Relaxed structures: Ga3AlAs4

In Ga3AlAs4, every Al atom was replaced by B, In or Sb. Each began in the structure of Ga3AlAs4, and the atoms and the lattice relaxed within its symmetry.

Ga3BAs4 (P3m1), relaxed in r2SCAN (VASP):
{"group": "P3m1", "cell": {"a": 3.846, "c": 12.8}, "sites": [["As", "1b", "1/3", "2/3", 0.3317], ["As", "1b", "1/3", "2/3", 0.8091], ["As", "1c", "2/3", "1/3", 0.0701], ["As", "1c", "2/3", "1/3", 0.5467], ["B", "1b", "1/3", "2/3", 0.4953], ["Ga", "1b", "1/3", "2/3", 0.9998], ["Ga", "1c", "2/3", "1/3", 0.2605], ["Ga", "1c", "2/3", "1/3", 0.7387]]}

Ga3BAs4 (P3m1), relaxed in PBEsol (VASP):
{"group": "P3m1", "cell": {"a": 3.835, "c": 12.784}, "sites": [["As", "1b", "1/3", "2/3", 0.3325], ["As", "1b", "1/3", "2/3", 0.8089], ["As", "1c", "2/3", "1/3", 0.0704], ["As", "1c", "2/3", "1/3", 0.5458], ["B", "1b", "1/3", "2/3", 0.4962], ["Ga", "1b", "1/3", "2/3", 0.9995], ["Ga", "1c", "2/3", "1/3", 0.2607], ["Ga", "1c", "2/3", "1/3", 0.7379]]}

Ga3BAs4 (P3m1), relaxed in LDA (CP2K):
{"group": "P3m1", "cell": {"a": 3.808, "c": 12.685}, "sites": [["As", "1b", "1/3", "2/3", 0.3325], ["As", "1b", "1/3", "2/3", 0.8088], ["As", "1c", "2/3", "1/3", 0.0705], ["As", "1c", "2/3", "1/3", 0.5458], ["B", "1b", "1/3", "2/3", 0.4961], ["Ga", "1b", "1/3", "2/3", 0.9996], ["Ga", "1c", "2/3", "1/3", 0.2609], ["Ga", "1c", "2/3", "1/3", 0.7378]]}

Ga3SbAs4 (P3m1), unstable to distortion according to a learned potential, relaxed in PBEsol (VASP):
{"group": "P3m1", "cell": {"a": 3.998, "c": 14.502}, "sites": [["As", "1b", "1/3", "2/3", 0.2823], ["As", "1b", "1/3", "2/3", 0.8255], ["As", "1c", "2/3", "1/3", 0.0531], ["As", "1c", "2/3", "1/3", 0.5976], ["Ga", "1b", "1/3", "2/3", 0.9984], ["Ga", "1c", "2/3", "1/3", 0.2259], ["Ga", "1c", "2/3", "1/3", 0.7714], ["Sb", "1b", "1/3", "2/3", 0.4978]]}

Ga3SbAs4 (P3m1), unstable to distortion according to a learned potential, relaxed in LDA (CP2K):
{"group": "P3m1", "cell": {"a": 3.967, "c": 14.413}, "sites": [["As", "1b", "1/3", "2/3", 0.2825], ["As", "1b", "1/3", "2/3", 0.8258], ["As", "1c", "2/3", "1/3", 0.0533], ["As", "1c", "2/3", "1/3", 0.5976], ["Ga", "1b", "1/3", "2/3", 0.9982], ["Ga", "1c", "2/3", "1/3", 0.2257], ["Ga", "1c", "2/3", "1/3", 0.7713], ["Sb", "1b", "1/3", "2/3", 0.4976]]}

Ga3SbAs4 (P3m1), held on the lattice of Ga3AlAs4, relaxed in r2SCAN (VASP):
{"group": "P3m1", "cell": {"a": 3.998, "c": 13.177}, "sites": [["As", "1b", "1/3", "2/3", 0.2825], ["As", "1b", "1/3", "2/3", 0.8212], ["As", "1c", "2/3", "1/3", 0.0526], ["As", "1c", "2/3", "1/3", 0.5928], ["Ga", "1b", "1/3", "2/3", 0.002], ["Ga", "1c", "2/3", "1/3", 0.233], ["Ga", "1c", "2/3", "1/3", 0.7732], ["Sb", "1b", "1/3", "2/3", 0.4947]]}

Ga3SbAs4 (P3m1), held on the lattice of Ga3AlAs4, relaxed in PBEsol (VASP):
{"group": "P3m1", "cell": {"a": 3.996, "c": 13.16}, "sites": [["As", "1b", "1/3", "2/3", 0.2836], ["As", "1b", "1/3", "2/3", 0.8211], ["As", "1c", "2/3", "1/3", 0.0529], ["As", "1c", "2/3", "1/3", 0.5919], ["Ga", "1b", "1/3", "2/3", 0.0024], ["Ga", "1c", "2/3", "1/3", 0.2335], ["Ga", "1c", "2/3", "1/3", 0.7733], ["Sb", "1b", "1/3", "2/3", 0.4934]]}

Ga3SbAs4 (P3m1), held on the lattice of Ga3AlAs4, relaxed in LDA (CP2K):
{"group": "P3m1", "cell": {"a": 3.965, "c": 13.06}, "sites": [["As", "1b", "1/3", "2/3", 0.2837], ["As", "1b", "1/3", "2/3", 0.8211], ["As", "1c", "2/3", "1/3", 0.0529], ["As", "1c", "2/3", "1/3", 0.5919], ["Ga", "1b", "1/3", "2/3", 0.0024], ["Ga", "1c", "2/3", "1/3", 0.2335], ["Ga", "1c", "2/3", "1/3", 0.7733], ["Sb", "1b", "1/3", "2/3", 0.4931]]}
